Hexagonal Co2Ga2S5 from first principles

This crystal was modelled from Fe2Ga2S5 (P63/mmc) by replacing Fe by Co.

Method
r2SCAN+rVV10: meta-GGA DFT (VASP), gave the structure
rev-vdW-DF2: plane-wave DFT (VASP), relaxed for itself

Computing times, on virtual CPUs of a shared AMD EPYC server
Method | k-points | One run
r2SCAN+rVV10 (VASP) | 10×10×1 | not given
rev-vdW-DF2 (VASP) | 10×10×1 | not given
HSE06 (VASP) | 6×6×1 | not given
PBEsol+DMFT (w2dynamics) | 12×12×1 | 14 min on 8 CPUs
One run is the wall time to compute the 18-atom cell from scratch, at fixed geometry with those k-points, plus any analysis of its bands, orbitals and charges, which differs between methods. DMFT's k-points and times are for primitive cells, which can have fewer atoms, and one run covers its bands and all the iterations of its loop.

r2SCAN+rVV10 tends to overstate a metal's moments. The formation energy's elemental references include the S8 molecule. The density of states is a broadened average over interpolated bands, and can be 20% or more from the value at the Fermi level itself. Bulk Co2Ga2S5 was computed with parallel spins. At its relaxed geometry under rev-vdW-DF2, one antiparallel start ends about 45 meV per magnetic atom higher, and no other order was tried. That test may not hold for r2SCAN+rVV10, which finds much larger moments.

Structure
The crystal is hexagonal (P63/mmc). Its primitive cell in POSCAR format:
Co2Ga2S5
1.0
3.5555 0 0
-1.7777 3.0791 0
0 0 28.8277
S Co Ga
10 4 4
Direct
0.3333 0.6667 0.25
0.6667 0.3333 0.75
0.3333 0.6667 0.0552
0.6667 0.3333 0.9448
0.6667 0.3333 0.5552
0.3333 0.6667 0.4448
0.3333 0.6667 0.6688
0.6667 0.3333 0.3312
0.6667 0.3333 0.1688
0.3333 0.6667 0.8312
0 0 0.2043
0 0 0.7957
0 0 0.7043
0 0 0.2957
0.3333 0.6667 0.5918
0.6667 0.3333 0.4082
0.6667 0.3333 0.0918
0.3333 0.6667 0.9082

Properties
Property | r2SCAN+rVV10 | rev-vdW-DF2
Formation energy (eV/atom) | −0.689 | −0.603
Spin moment per atom (μB) | 0.22 | 0.17
Volume per atom (Å³) | 17.53 | 17.39
Density of states within 0.4 eV of E_F (states/eV per atom) | 0.24 | 0.42

It has no band gap in r2SCAN+rVV10, and the states at the Fermi level are mainly Co d and S p. Dynamical mean-field theory (PBEsol+DMFT in w2dynamics; U = 7.3 eV and J = 0.88 eV on Co d; a static U of 3 eV on S p) describes the paramagnet at 600 K. Such results depend on U and J, and some true Mott insulators stay metals. The paramagnet is a metal whose quasiparticles are damped, so its mass enhancement is rough. It has a mass enhancement of 2.8 and unscreened d moments of up to 0.8 μB.